Tetragonal Ti3RuFe4C2 from first principles

The starting structure is that of Nb3Ru5B2 (P4/mbm), with the Ru on one of its sites replaced by Fe, Nb replaced by Ti, and B replaced by C.

Method
VASP relaxed the atoms and the lattice in PBE, with PBE PAW potentials (C, Ti_pv, Fe_pv, Ru_pv), a 520 eV cutoff, Gaussian smearing of 0.1 eV and 3×3×9 k-points along the computed cell's own vectors. The spins are collinear and spin–orbit coupling is left out, so no moment has an orbital part. An atom's moment is the part within a sphere round it, so the atoms' moments needn't add up to the cell's.

Computing times, on virtual CPUs of a shared server
Method | k-points | Work | Runs | Total CPU time
PBE (VASP) | 3×3×9 | 1 cell of 20 atoms, relaxed | 4 | 95 min
A total includes any relaxation, mostly from another method's geometry, and further runs for band edges, spin states, other properties or references, whose cells and meshes can differ.

The PBE formation energy is against the pure elements, each relaxed by the same method, and has no fitted corrections. In a test on known compounds, such values lay typically 0.05 eV per atom from measured enthalpies, and over 0.18 in one case of ten. It doesn't show whether the crystal is stable against other compounds.

Structure
The crystal is tetragonal, P4/mbm (No. 127), with a = 8.833 Å, c = 2.834 Å. These and the sites are of the conventional cell, and the computed one has 20 atoms.

Element | Site | Position | Spin moment in PBE (μB)
C | 4g | 0.3695, 0.1305, 0 | 0.00
Ti | 4g | 0.1808, 0.3192, 0 | 0.00
Ti | 2a | 0, 0, 0 | 0.00
Fe | 8j | 0.2201, 0.0757, 1/2 | 0.00
Ru | 2c | 0, 1/2, 1/2 | 0.00

Results
Property | Method and value
Net spin moment of the 20-atom cell | PBE gives 0.00 μB
Formation energy | PBE gives −0.282 eV/atom
Volume | PBE gives 11.05 Å³ per atom

In PBE the state given has no atom with a moment of 0.1 μB or more, and no gap or one of under 0.1 eV. Its spins started with sizes of 3 μB on Fe. The crystal was first relaxed from a start with parallel spins, and two other patterns of signs were then tried at that geometry. Both ended with much the same moments as the first. An order that wasn't tried may lie lower. The relaxation kept the symmetry of the atoms and their starting spins. Any distortions of under 0.02 Å were then averaged out.